Relaxed structures: LaMn2Ni3

In LaMn2Ni3, every Ni atom was replaced by Li, Co or Ag. Each began in the structure of LaMn2Ni3, and the atoms and the lattice relaxed within its symmetry.

LaMn2Ni3 (P6/mmm), spin-polarized, relaxed in PBEsol (VASP):
{"group": "P6/mmm", "cell": {"a": 5.094, "c": 3.914}, "sites": [["La", "1a", 0, 0, 0], ["Mn", "2c", "1/3", "2/3", 0], ["Ni", "3g", 0, 0.5, 0.5]]}

LaMn2Ag3 (P6/mmm), spin-polarized, relaxed in PBE (CP2K):
{"group": "P6/mmm", "cell": {"a": 5.707, "c": 4.458}, "sites": [["Ag", "3g", 0, 0.5, 0.5], ["La", "1a", 0, 0, 0], ["Mn", "2c", "1/3", "2/3", 0]]}

LaMn2Ag3 (P6/mmm), held on the lattice of LaMn2Ni3, spin-polarized, relaxed in PBEsol (VASP):
{"group": "P6/mmm", "cell": {"a": 5.094, "c": 3.914}, "sites": [["Ag", "3g", 0, 0.5, 0.5], ["La", "1a", 0, 0, 0], ["Mn", "2c", "1/3", "2/3", 0]]}
